Relaxed structures: Y4CSeS2

In Y4CSeS2, every Y atom was replaced by Sc or La. Each began in the structure of Y4CSeS2, and the atoms and the lattice relaxed within its symmetry.

Y4CSeS2 (P2/m), relaxed in MS-PBEl (VASP):
{"group": "P2/m", "cell": {"a": 6.734, "b": 3.85, "c": 6.876, "beta": 108.96}, "sites": [["C", "1a", 0, 0, 0], ["S", "1e", 0.5, 0.5, 0], ["S", "1g", 0.5, 0, 0.5], ["Se", "1f", 0, 0.5, 0.5], ["Y", "2m", 0.237, 0, 0.7811], ["Y", "2n", 0.221, 0.5, 0.2146]]}

Sc4CSeS2 (P2/m), relaxed in PBEsol (our DFT code):
{"group": "P2/m", "cell": {"a": 6.214, "b": 3.555, "c": 6.362, "beta": 108.95}, "sites": [["C", "1a", 0, 0, 0], ["S", "1e", 0.5, 0.5, 0], ["S", "1g", 0.5, 0, 0.5], ["Sc", "2m", 0.2362, 0, 0.7854], ["Sc", "2n", 0.2191, 0.5, 0.2118], ["Se", "1f", 0, 0.5, 0.5]]}

La4CSeS2 (P2/m), relaxed in PBEsol (our DFT code):
{"group": "P2/m", "cell": {"a": 7.058, "b": 4.057, "c": 7.198, "beta": 108.98}, "sites": [["C", "1a", 0, 0, 0], ["La", "2m", 0.2427, 0, 0.7725], ["La", "2n", 0.2281, 0.5, 0.2217], ["S", "1e", 0.5, 0.5, 0], ["S", "1g", 0.5, 0, 0.5], ["Se", "1f", 0, 0.5, 0.5]]}

La4CSeS2 (P2/m), relaxed in MS-PBEl (VASP):
{"group": "P2/m", "cell": {"a": 7.168, "b": 4.106, "c": 7.294, "beta": 108.97}, "sites": [["C", "1a", 0, 0, 0], ["La", "2m", 0.2396, 0, 0.775], ["La", "2n", 0.2253, 0.5, 0.2194], ["S", "1e", 0.5, 0.5, 0], ["S", "1g", 0.5, 0, 0.5], ["Se", "1f", 0, 0.5, 0.5]]}

La4CSeS2 (P2/m), held on the lattice of Y4CSeS2, relaxed in r2SCAN (our DFT code):
{"group": "P2/m", "cell": {"a": 6.709, "b": 3.842, "c": 6.85, "beta": 108.96}, "sites": [["C", "1a", 0, 0, 0], ["La", "2m", 0.2449, 0, 0.7698], ["La", "2n", 0.2302, 0.5, 0.2238], ["S", "1e", 0.5, 0.5, 0], ["S", "1g", 0.5, 0, 0.5], ["Se", "1f", 0, 0.5, 0.5]]}

La4CSeS2 (P2/m), held on the lattice of Y4CSeS2, relaxed in PBEsol (our DFT code):
{"group": "P2/m", "cell": {"a": 6.618, "b": 3.796, "c": 6.772, "beta": 108.91}, "sites": [["C", "1a", 0, 0, 0], ["La", "2m", 0.2463, 0, 0.7687], ["La", "2n", 0.2317, 0.5, 0.2251], ["S", "1e", 0.5, 0.5, 0], ["S", "1g", 0.5, 0, 0.5], ["Se", "1f", 0, 0.5, 0.5]]}
